Trigonal AgCu4In3 from first principles

This crystal was derived from CoCu4In3 (P3m1; itself made from Cu by substitution) by replacing Co by Ag.

Method
PBEsol: plane-wave DFT (VASP), gave the structure
MACE-MPA-0: machine-learned potential, relaxed for itself
r2SCAN: meta-GGA DFT (GPAW), relaxed for itself

Computing times, on virtual CPUs of a shared Intel Xeon server
Method | k-points | One run
PBEsol (VASP) | 15×15×2 | not given
r2SCAN (GPAW) | 15×15×2 | 4.3 min on 8 CPUs
SCAN+rVV10 (VASP) | 15×15×2 | not given
MACE-MPA-0 | n/a | under 1 s on 1 CPU
One run is the wall time to compute the 8-atom cell from scratch, at fixed geometry with those k-points, plus any analysis of its bands, orbitals and charges, which differs between methods.

A machine-learned potential finds that this structure, once disturbed, distorts and gains at least 134 meV per atom. The density of states is a broadened average over interpolated bands, and can be 20% or more from the value at the Fermi level itself.

Structure
{"space_group": "P3m1 (No. 156)", "abc_angstrom": [3.004, 3.004, 17.157], "angles": [90, 90, 120], "sites": [["Ag", "1a", 0, 0, 0.3852], ["Cu", "1b", 0.3333, 0.6667, 0.2677], ["Cu", "1b", 0.3333, 0.6667, 0.5031], ["Cu", "1b", 0.3333, 0.6667, 0.7487], ["Cu", "1a", 0, 0, 0.8508], ["In", "1b", 0.3333, 0.6667, 0.9756], ["In", "1c", 0.6667, 0.3333, 0.1435], ["In", "1c", 0.6667, 0.3333, 0.6255]]}

Stability
At 0 K, MACE-MPA-0 finds it unstable against strain. In PBEsol it is unstable against its elements.

Properties
Method | Formation energy (eV/atom) | Volume per atom (Å³) | Density of states at E_F (states/eV per atom)
PBEsol | 0.214 | 16.76 | 0.33
MACE-MPA-0 | 0.209 | 17.97 | n/a
r2SCAN | 0.206 | 17.11 | 0.32

It has no band gap in PBEsol. With 20×20×3 k-points in place of 15×15×2, PBEsol gives a density of states at E_F of 0.30 states/eV per atom.